Relaxed structures: CaMg2CdTe3Se

The Se and Te atoms of CaMg2CdTe3Se were arranged in different patterns on the sites that they share. All patterns used one cell of 16 atoms with 8 of these sites, and the atoms and the lattice relaxed.

CaMg2CdTe3Se (C2/m), relaxed in HSE06 (VASP):
{"group": "C2/m", "cell": {"a": 8.489, "b": 11.996, "c": 5.919, "beta": 134.2}, "sites": [["Ca", "2a", 0, 0, 0], ["Cd", "2b", 0, 0.5, 0], ["Mg", "4h", 0, 0.2293, 0.5], ["Se", "2c", 0, 0, 0.5], ["Te", "2d", 0, 0.5, 0.5], ["Te", "4g", 0, 0.2584, 0]]}

CaMg2CdTe3Se (C2/m), relaxed in PBEsol (VASP):
{"group": "C2/m", "cell": {"a": 8.428, "b": 11.89, "c": 5.887, "beta": 134.25}, "sites": [["Ca", "2a", 0, 0, 0], ["Cd", "2b", 0, 0.5, 0], ["Mg", "4h", 0, 0.2311, 0.5], ["Se", "2c", 0, 0, 0.5], ["Te", "2d", 0, 0.5, 0.5], ["Te", "4g", 0, 0.2585, 0]]}

CaMg2CdTe3Se (C2/m), relaxed in r2SCAN (VASP):
{"group": "C2/m", "cell": {"a": 8.504, "b": 12.026, "c": 5.93, "beta": 134.19}, "sites": [["Ca", "2a", 0, 0, 0], ["Cd", "2b", 0, 0.5, 0], ["Mg", "4h", 0, 0.2289, 0.5], ["Se", "2c", 0, 0, 0.5], ["Te", "2d", 0, 0.5, 0.5], ["Te", "4g", 0, 0.258, 0]]}

CaMg2CdTe3Se (Fmm2), relaxed in HSE06 (VASP):
{"group": "Fmm2", "cell": {"a": 8.56, "b": 8.561, "c": 11.825}, "sites": [["Ca", "4a", 0, 0, 0.0136], ["Cd", "4a", 0, 0, 0.4881], ["Mg", "8b", 0.25, 0.25, 0.2507], ["Se", "4a", 0, 0, 0.2565], ["Te", "4a", 0, 0, 0.7413], ["Te", "8b", 0.25, 0.25, 0.4996]]}

CaMg2CdTe3Se (Fmm2), relaxed in PBEsol (VASP):
{"group": "Fmm2", "cell": {"a": 8.483, "b": 8.491, "c": 11.766}, "sites": [["Ca", "4a", 0, 0, 0.0141], ["Cd", "4a", 0, 0, 0.4886], ["Mg", "8b", 0.25, 0.25, 0.2504], ["Se", "4a", 0, 0, 0.2565], ["Te", "4a", 0, 0, 0.7412], ["Te", "8b", 0.25, 0.25, 0.4994]]}

CaMg2CdTe3Se (Fmm2), relaxed in r2SCAN (VASP):
{"group": "Fmm2", "cell": {"a": 8.577, "b": 8.581, "c": 11.849}, "sites": [["Ca", "4a", 0, 0, 0.9866], ["Cd", "4a", 0, 0, 0.5116], ["Mg", "8b", 0.25, 0.25, 0.2494], ["Se", "4a", 0, 0, 0.7438], ["Te", "4a", 0, 0, 0.2581], ["Te", "8b", 0.25, 0.25, 0.0006]]}

CaMg2CdTe3Se (Cmcm), unstable to distortion according to a learned potential, relaxed in PBEsol (VASP):
{"group": "Cmcm", "cell": {"a": 11.852, "b": 8.428, "c": 8.437}, "sites": [["Ca", "4c", 0, 0.2674, 0.75], ["Cd", "4c", 0, 0.2539, 0.25], ["Mg", "8e", 0.2439, 0.5, 0], ["Se", "4b", 0, 0.5, 0], ["Te", "4a", 0, 0, 0], ["Te", "8g", 0.2413, 0.2565, 0.25]]}

CaMg2CdTe3Se (Cmcm), unstable to distortion according to a learned potential, relaxed in r2SCAN (VASP):
{"group": "Cmcm", "cell": {"a": 11.969, "b": 8.508, "c": 8.512}, "sites": [["Ca", "4c", 0, 0.2671, 0.75], ["Cd", "4c", 0, 0.2536, 0.25], ["Mg", "8e", 0.2441, 0.5, 0], ["Se", "4b", 0, 0.5, 0], ["Te", "4a", 0, 0, 0], ["Te", "8g", 0.2416, 0.2573, 0.25]]}

CaMg2CdTe3Se (P1), relaxed in PBEsol (VASP):
16
Lattice="-3.0794 2.9584 5.8737 3.0505 -2.9613 5.8587 6.1367 5.9279 -0.0174" pbc="T T T"
Te 2.873 3.027 2.756
Mg 6.14 3.054 2.899
Mg 3.411 5.93 2.964
Se 6.162 5.866 2.975
Mg 2.894 -0.01 3.084
Cd 0.252 0 5.804
Te -0.058 2.908 5.813
Cd 0.305 5.871 5.801
Te 3.162 5.906 5.847
Se 2.985 -0.016 5.893
Ca 3.014 2.823 5.87
Te 6.083 2.995 5.874
Ca 3.029 -2.86 5.96
Mg 2.937 0.039 8.677
Te 6.051 5.871 8.713
Te 2.702 3.038 8.916

CaMg2CdTe3Se (P1), relaxed in r2SCAN (VASP):
16
Lattice="-3.1678 3.0012 5.8708 3.1516 -3.0241 5.873 6.3102 6.0168 -0.0205" pbc="T T T"
Te 2.732 3.007 2.734
Se 6.342 5.683 2.975
Mg 3.677 5.907 2.954
Mg 2.95 0.014 3.104
Cd 0.238 -0.018 5.784
Te -0.079 2.915 5.781
Ca 3.106 2.874 5.847
Cd 0.306 5.94 5.824
Te 3.171 5.99 5.796
Se 2.978 -0.007 5.907
Ca 3.136 -2.902 6
Te 6.267 3.035 5.954
Mg 3.026 0.325 8.673
Te 6.342 5.956 8.737
Mg 3.473 6.031 8.771
Te 2.688 3.201 8.945
